Sr2CoNi2F10 (C2/m)

The starting structure is that of Ba2Mg2MnF10 (C2/m), with Mg replaced by Ni, Mn replaced by Co, and Ba replaced by Sr.

VASP relaxed the atoms and the lattice in PBE+U, with PBE PAW potentials (F, Co, Ni_pv, Sr_sv), a 520 eV cutoff, Gaussian smearing of 0.05 eV, U = 3.32 eV on Co d, U = 6.2 eV on Ni d and 4×4×3 k-points along the computed cell's own vectors. r2SCAN was run once at that geometry, with no U, from the same starting spins. The spins are collinear and spin–orbit coupling is left out, so no moment has an orbital part. An atom's moment is the part within a sphere round it, so the atoms' moments needn't add up to the cell's. In a test, such moments on V to Ni lay typically 0.2 to 0.4 μB from measured ordered moments. In a test, a search of spin orders like the one below ended with antiparallel spins for three in four known antiferromagnets, and with parallel ones for seven in eight ferromagnets.

Computing times, on virtual CPUs of a shared server
Method | k-points | Work | Runs | Total CPU time
PBE+U (VASP) | 4×4×3 | 1 cell of 30 atoms, relaxed | 6 | 25 h
r2SCAN (VASP) | 4×4×3 | 1 cell of 30 atoms, fixed geometry | 1 | 37 h
A total includes any relaxation, mostly from another method's geometry, and further runs for band edges, spin states, other properties or references, whose cells and meshes can differ.

A machine-learned potential finds that the relaxed structure, once disturbed, distorts and gains about 12 meV per atom or more. The PBE+U formation energy is against the pure elements, each relaxed by the same method but with no U on Co or Ni. It includes the fitted corrections of Wang et al. (2021) that the Materials Project uses: −0.462 eV for each F, −1.638 eV for each Co and −2.541 eV for each Ni. In a test on known compounds, such values lay typically 0.05 eV per atom from measured enthalpies, and over 0.18 in one case of ten. It doesn't show whether the crystal is stable against other compounds.

The crystal is monoclinic (C2/m). Its 30-atom cell in POSCAR format:
Sr2CoNi2F10
1.0
9.1324 -2.969 0.1183
9.1324 2.969 0.1183
-2.7461 0 7.1486
F Co Ni Sr
20 2 4 4
Direct
0.3833 0.8472 0.0429
0.6167 0.1528 0.9571
0.1528 0.6167 0.9571
0.8472 0.3833 0.0429
0.5089 0.5089 0.1885
0.4911 0.4911 0.8115
0.0157 0.0157 0.1821
0.9843 0.9843 0.8179
0.5 0 0
0 0.5 0
0.1368 0.1368 0.7448
0.8632 0.8632 0.2552
0.2397 0.7603 0.5
0.7603 0.2397 0.5
0.4024 0.903 0.4761
0.5976 0.097 0.5239
0.097 0.5976 0.5239
0.903 0.4024 0.4761
0.2405 0.2405 0.2916
0.7595 0.7595 0.7084
0.0766 0.0766 0.4571
0.9234 0.9234 0.5429
0.2578 0.7422 0
0.7422 0.2578 0
0.1789 0.1789 0.0244
0.8211 0.8211 0.9756
0.2806 0.2806 0.6806
0.7194 0.7194 0.3194
0.386 0.386 0.2883
0.614 0.614 0.7117

Spin moments in μB, in the same order of atoms:
PBE+U: 0.00 0.00 0.05 −0.05 0.00 0.00 0.02 −0.02 0.00 0.00 0.00 0.00 0.00 0.00 0.03 −0.03 −0.03 0.03 −0.03 0.03 2.79 −2.79 1.83 −1.83 −1.82 1.82 0.00 0.00 0.00 0.00
r2SCAN: 0.00 0.00 0.07 −0.07 0.00 0.00 0.03 −0.03 0.00 0.00 0.00 0.00 0.00 0.00 0.04 −0.04 −0.04 0.04 −0.04 0.04 2.75 −2.75 1.76 −1.76 −1.73 1.73 0.00 0.00 0.00 0.00

Property | Method and value
Net spin moment of the 30-atom cell | PBE+U gives 0.00 μB, r2SCAN gives 0.00 μB
Formation energy | PBE+U gives −3.065 eV/atom
Volume | PBE+U gives 12.99 Å³ per atom

In PBE+U the state given has antiparallel spins that cancel, and a gap at the computed k-points. Its spins started with sizes of 4 μB on Co and 3 μB on Ni. The crystal was first relaxed from a start with parallel spins, and two other patterns of signs were then tried at that geometry. The lower lay 12 meV per atom of Co or Ni below the first state, so it was relaxed in its turn and is the one given. The first had parallel spins, with a net moment of 14.00 μB for this cell. An order that wasn't tried may lie lower. The relaxation kept the symmetry of the atoms and their starting spins. Any distortions of under 0.02 Å were then averaged out.